Relaxed structures: Be2Zn5S4Se3

In Be2Zn5S4Se3, every Be atom was replaced by Mg, Cd or Pb. Each began in the structure of Be2Zn5S4Se3, and the atoms and the lattice relaxed within its symmetry.

Be2Zn5S4Se3 (R3m), relaxed in HSE06 (VASP):
{"group": "R3m", "cell": {"a": 3.793, "c": 65.459}, "sites": [["Be", "3a", 0, 0, 0], ["Be", "3a", 0, 0, 0.8558], ["S", "3a", 0, 0, 0.1802], ["S", "3a", 0, 0, 0.4653], ["S", "3a", 0, 0, 0.6064], ["S", "3a", 0, 0, 0.7507], ["Se", "3a", 0, 0, 0.0338], ["Se", "3a", 0, 0, 0.3229], ["Se", "3a", 0, 0, 0.8895], ["Zn", "3a", 0, 0, 0.1444], ["Zn", "3a", 0, 0, 0.2854], ["Zn", "3a", 0, 0, 0.4297], ["Zn", "3a", 0, 0, 0.5709], ["Zn", "3a", 0, 0, 0.7152]]}

Be2Zn5S4Se3 (R3m), relaxed in PBEsol (VASP):
{"group": "R3m", "cell": {"a": 3.772, "c": 64.989}, "sites": [["Be", "3a", 0, 0, 0], ["Be", "3a", 0, 0, 0.1445], ["S", "3a", 0, 0, 0.2491], ["S", "3a", 0, 0, 0.3936], ["S", "3a", 0, 0, 0.5347], ["S", "3a", 0, 0, 0.82], ["Se", "3a", 0, 0, 0.1104], ["Se", "3a", 0, 0, 0.6772], ["Se", "3a", 0, 0, 0.966], ["Zn", "3a", 0, 0, 0.2845], ["Zn", "3a", 0, 0, 0.429], ["Zn", "3a", 0, 0, 0.5703], ["Zn", "3a", 0, 0, 0.7147], ["Zn", "3a", 0, 0, 0.8558]]}

Mg2Zn5S4Se3 (R3m), relaxed in PBEsol (VASP):
{"group": "R3m", "cell": {"a": 3.922, "c": 67.83}, "sites": [["Mg", "3a", 0, 0, 0.1454], ["Mg", "3a", 0, 0, 0.9989], ["S", "3a", 0, 0, 0.2472], ["S", "3a", 0, 0, 0.3937], ["S", "3a", 0, 0, 0.5359], ["S", "3a", 0, 0, 0.8245], ["Se", "3a", 0, 0, 0.1075], ["Se", "3a", 0, 0, 0.6809], ["Se", "3a", 0, 0, 0.961], ["Zn", "3a", 0, 0, 0.2813], ["Zn", "3a", 0, 0, 0.4279], ["Zn", "3a", 0, 0, 0.5702], ["Zn", "3a", 0, 0, 0.7168], ["Zn", "3a", 0, 0, 0.8588]]}

Mg2Zn5S4Se3 (R3m), relaxed in r2SCAN (VASP):
{"group": "R3m", "cell": {"a": 3.94, "c": 67.971}, "sites": [["Mg", "3a", 0, 0, 0.1454], ["Mg", "3a", 0, 0, 0.999], ["S", "3a", 0, 0, 0.2473], ["S", "3a", 0, 0, 0.3937], ["S", "3a", 0, 0, 0.5359], ["S", "3a", 0, 0, 0.8243], ["Se", "3a", 0, 0, 0.1076], ["Se", "3a", 0, 0, 0.6806], ["Se", "3a", 0, 0, 0.9612], ["Zn", "3a", 0, 0, 0.2815], ["Zn", "3a", 0, 0, 0.428], ["Zn", "3a", 0, 0, 0.5702], ["Zn", "3a", 0, 0, 0.7166], ["Zn", "3a", 0, 0, 0.8587]]}

Cd2Zn5S4Se3 (R3m), relaxed in HSE06 (VASP):
{"group": "R3m", "cell": {"a": 3.998, "c": 69.256}, "sites": [["Cd", "3a", 0, 0, 0.1449], ["Cd", "3a", 0, 0, 0.9981], ["S", "3a", 0, 0, 0.2472], ["S", "3a", 0, 0, 0.3938], ["S", "3a", 0, 0, 0.5364], ["S", "3a", 0, 0, 0.8257], ["Se", "3a", 0, 0, 0.1067], ["Se", "3a", 0, 0, 0.6816], ["Se", "3a", 0, 0, 0.9601], ["Zn", "3a", 0, 0, 0.281], ["Zn", "3a", 0, 0, 0.4277], ["Zn", "3a", 0, 0, 0.5702], ["Zn", "3a", 0, 0, 0.7171], ["Zn", "3a", 0, 0, 0.8595]]}

Cd2Zn5S4Se3 (R3m), relaxed in PBEsol (VASP):
{"group": "R3m", "cell": {"a": 3.951, "c": 68.588}, "sites": [["Cd", "3a", 0, 0, 0.1449], ["Cd", "3a", 0, 0, 0.9979], ["S", "3a", 0, 0, 0.2471], ["S", "3a", 0, 0, 0.3939], ["S", "3a", 0, 0, 0.5364], ["S", "3a", 0, 0, 0.826], ["Se", "3a", 0, 0, 0.1067], ["Se", "3a", 0, 0, 0.6818], ["Se", "3a", 0, 0, 0.9599], ["Zn", "3a", 0, 0, 0.2808], ["Zn", "3a", 0, 0, 0.4276], ["Zn", "3a", 0, 0, 0.5702], ["Zn", "3a", 0, 0, 0.7172], ["Zn", "3a", 0, 0, 0.8597]]}

Pb2Zn5S4Se3 (R3m), unstable to distortion according to a learned potential, relaxed in PBEsol (VASP):
{"group": "R3m", "cell": {"a": 3.928, "c": 75.363}, "sites": [["Pb", "3a", 0, 0, 0.003], ["Pb", "3a", 0, 0, 0.8545], ["S", "3a", 0, 0, 0.1679], ["S", "3a", 0, 0, 0.4615], ["S", "3a", 0, 0, 0.6064], ["S", "3a", 0, 0, 0.7548], ["Se", "3a", 0, 0, 0.0454], ["Se", "3a", 0, 0, 0.3143], ["Se", "3a", 0, 0, 0.897], ["Zn", "3a", 0, 0, 0.1363], ["Zn", "3a", 0, 0, 0.281], ["Zn", "3a", 0, 0, 0.4298], ["Zn", "3a", 0, 0, 0.5749], ["Zn", "3a", 0, 0, 0.7233]]}

Pb2Zn5S4Se3 (R3m), unstable to distortion according to a learned potential, relaxed in r2SCAN (VASP):
{"group": "R3m", "cell": {"a": 3.952, "c": 75.987}, "sites": [["Pb", "3a", 0, 0, 0.1457], ["Pb", "3a", 0, 0, 0.9972], ["S", "3a", 0, 0, 0.2451], ["S", "3a", 0, 0, 0.3936], ["S", "3a", 0, 0, 0.5385], ["S", "3a", 0, 0, 0.8321], ["Se", "3a", 0, 0, 0.1027], ["Se", "3a", 0, 0, 0.6857], ["Se", "3a", 0, 0, 0.9543], ["Zn", "3a", 0, 0, 0.2767], ["Zn", "3a", 0, 0, 0.4251], ["Zn", "3a", 0, 0, 0.5703], ["Zn", "3a", 0, 0, 0.7191], ["Zn", "3a", 0, 0, 0.8639]]}
